Relaxed structures: PtTe2

Biaxial strain was applied to PtTe2 in the (0001) plane. Positive strain is tensile. The atoms and the rest of the lattice relaxed, so that the only stress is the imposed one.

PtTe2 (P-3m1), relaxed in PBEsol+SOC (our DFT code):
{"group": "P-3m1", "cell": {"a": 4.044, "c": 5.159}, "sites": [["Pt", "1a", 0, 0, 0], ["Te", "2d", "1/3", "2/3", 0.2611]]}

PtTe2 (P-3m1), relaxed in rSCAN (VASP):
{"group": "P-3m1", "cell": {"a": 4.052, "c": 5.486}, "sites": [["Pt", "1a", 0, 0, 0], ["Te", "2d", "1/3", "2/3", 0.2487]]}

PtTe2 (P-3m1), -0.8% biaxial strain in the (0001) plane, relaxed in r2SCAN (our DFT code) (doubtful):
{"group": "P-3m1", "cell": {"a": 4.014, "c": 5.612}, "sites": [["Pt", "1a", 0, 0, 0], ["Te", "2d", "1/3", "2/3", 0.2463]]}

PtTe2 (P-3m1), -0.8% biaxial strain in the (0001) plane, relaxed in PBEsol (VASP) (doubtful: it relaxed to a cell whose proportions differ from the given one's by over 8%):
{"group": "P-3m1", "cell": {"a": 4.014, "c": 5.172}, "sites": [["Pt", "1a", 0, 0, 0], ["Te", "2d", "1/3", "2/3", 0.2632]]}

PtTe2 (P-3m1), -0.8% biaxial strain in the (0001) plane, relaxed in rSCAN (VASP):
{"group": "P-3m1", "cell": {"a": 4.02, "c": 5.575}, "sites": [["Pt", "1a", 0, 0, 0], ["Te", "2d", "1/3", "2/3", 0.2475]]}

PtTe2 (P-3m1), -0.8% biaxial strain in the (0001) plane, relaxed in HSE06 (our DFT code):
{"group": "P-3m1", "cell": {"a": 4.005, "c": 5.433}, "sites": [["Pt", "1a", 0, 0, 0], ["Te", "2d", "1/3", "2/3", 0.2507]]}

PtTe2 (P-3m1), -0.8% biaxial strain in the (0001) plane, relaxed in rev-vdW-DF2 (CP2K):
{"group": "P-3m1", "cell": {"a": 4.059, "c": 5.508}, "sites": [["Pt", "1a", 0, 0, 0], ["Te", "2d", "1/3", "2/3", 0.2561]]}

PtTe2 (P-3m1), -1.6% biaxial strain in the (0001) plane, relaxed in r2SCAN (our DFT code) (doubtful):
{"group": "P-3m1", "cell": {"a": 3.981, "c": 5.736}, "sites": [["Pt", "1a", 0, 0, 0], ["Te", "2d", "1/3", "2/3", 0.2437]]}

PtTe2 (P-3m1), -1.6% biaxial strain in the (0001) plane, relaxed in PBEsol (VASP) (doubtful: it relaxed to a cell whose proportions differ from the given one's by over 8%):
{"group": "P-3m1", "cell": {"a": 3.982, "c": 5.228}, "sites": [["Pt", "1a", 0, 0, 0], ["Te", "2d", "1/3", "2/3", 0.2638]]}

PtTe2 (P-3m1), -1.6% biaxial strain in the (0001) plane, relaxed in rSCAN (VASP):
{"group": "P-3m1", "cell": {"a": 3.987, "c": 5.684}, "sites": [["Pt", "1a", 0, 0, 0], ["Te", "2d", "1/3", "2/3", 0.2456]]}

PtTe2 (P-3m1), -1.6% biaxial strain in the (0001) plane, relaxed in HSE06 (our DFT code):
{"group": "P-3m1", "cell": {"a": 3.973, "c": 5.609}, "sites": [["Pt", "1a", 0, 0, 0], ["Te", "2d", "1/3", "2/3", 0.2455]]}

PtTe2 (P-3m1), -1.6% biaxial strain in the (0001) plane, relaxed in rev-vdW-DF2 (CP2K):
{"group": "P-3m1", "cell": {"a": 4.026, "c": 5.573}, "sites": [["Pt", "1a", 0, 0, 0], ["Te", "2d", "1/3", "2/3", 0.2561]]}

PtTe2 (P-3m1), -2.4% biaxial strain in the (0001) plane, relaxed in r2SCAN (our DFT code) (doubtful):
{"group": "P-3m1", "cell": {"a": 3.949, "c": 5.982}, "sites": [["Pt", "1a", 0, 0, 0], ["Te", "2d", "1/3", "2/3", 0.2364]]}

PtTe2 (P-3m1), -2.4% biaxial strain in the (0001) plane, relaxed in PBEsol (VASP) (doubtful: it relaxed to a cell whose proportions differ from the given one's by over 8%):
{"group": "P-3m1", "cell": {"a": 3.949, "c": 5.287}, "sites": [["Pt", "1a", 0, 0, 0], ["Te", "2d", "1/3", "2/3", 0.2644]]}

PtTe2 (P-3m1), -2.4% biaxial strain in the (0001) plane, relaxed in PBEsol+SOC (our DFT code) (doubtful: it relaxed to a cell whose proportions differ from the given one's by over 8%):
{"group": "P-3m1", "cell": {"a": 3.946, "c": 5.333}, "sites": [["Pt", "1a", 0, 0, 0], ["Te", "2d", "1/3", "2/3", 0.2627]]}

PtTe2 (P-3m1), -2.4% biaxial strain in the (0001) plane, relaxed in rSCAN (VASP):
{"group": "P-3m1", "cell": {"a": 3.955, "c": 5.839}, "sites": [["Pt", "1a", 0, 0, 0], ["Te", "2d", "1/3", "2/3", 0.2418]]}

PtTe2 (P-3m1), -2.4% biaxial strain in the (0001) plane, relaxed in HSE06 (our DFT code):
{"group": "P-3m1", "cell": {"a": 3.941, "c": 5.95}, "sites": [["Pt", "1a", 0, 0, 0], ["Te", "2d", "1/3", "2/3", 0.2345]]}

PtTe2 (P-3m1), -2.4% biaxial strain in the (0001) plane, relaxed in rev-vdW-DF2 (CP2K):
{"group": "P-3m1", "cell": {"a": 3.994, "c": 5.642}, "sites": [["Pt", "1a", 0, 0, 0], ["Te", "2d", "1/3", "2/3", 0.256]]}

PtTe2 (P-3m1), -2.4% biaxial strain in the (0001) plane, other dimensions held, relaxed in r2SCAN (our DFT code) (doubtful):
{"group": "P-3m1", "cell": {"a": 3.949, "c": 5.517}, "sites": [["Pt", "1a", 0, 0, 0], ["Te", "2d", "1/3", "2/3", 0.255]]}

PtTe2 (P-3m1), -2.4% biaxial strain in the (0001) plane, other dimensions held, relaxed in PBEsol (VASP):
{"group": "P-3m1", "cell": {"a": 3.949, "c": 5.119}, "sites": [["Pt", "1a", 0, 0, 0], ["Te", "2d", "1/3", "2/3", 0.2703]]}

PtTe2 (P-3m1), -2.4% biaxial strain in the (0001) plane, other dimensions held, relaxed in rSCAN (VASP):
{"group": "P-3m1", "cell": {"a": 3.955, "c": 5.485}, "sites": [["Pt", "1a", 0, 0, 0], ["Te", "2d", "1/3", "2/3", 0.256]]}

PtTe2 (P-3m1), -2.4% biaxial strain in the (0001) plane, other dimensions held, relaxed in HSE06 (our DFT code):
{"group": "P-3m1", "cell": {"a": 3.941, "c": 5.355}, "sites": [["Pt", "1a", 0, 0, 0], ["Te", "2d", "1/3", "2/3", 0.2588]]}

PtTe2 (P-3m1), -2.4% biaxial strain in the (0001) plane, other dimensions held, relaxed in rev-vdW-DF2 (CP2K):
{"group": "P-3m1", "cell": {"a": 3.994, "c": 5.447}, "sites": [["Pt", "1a", 0, 0, 0], ["Te", "2d", "1/3", "2/3", 0.2631]]}
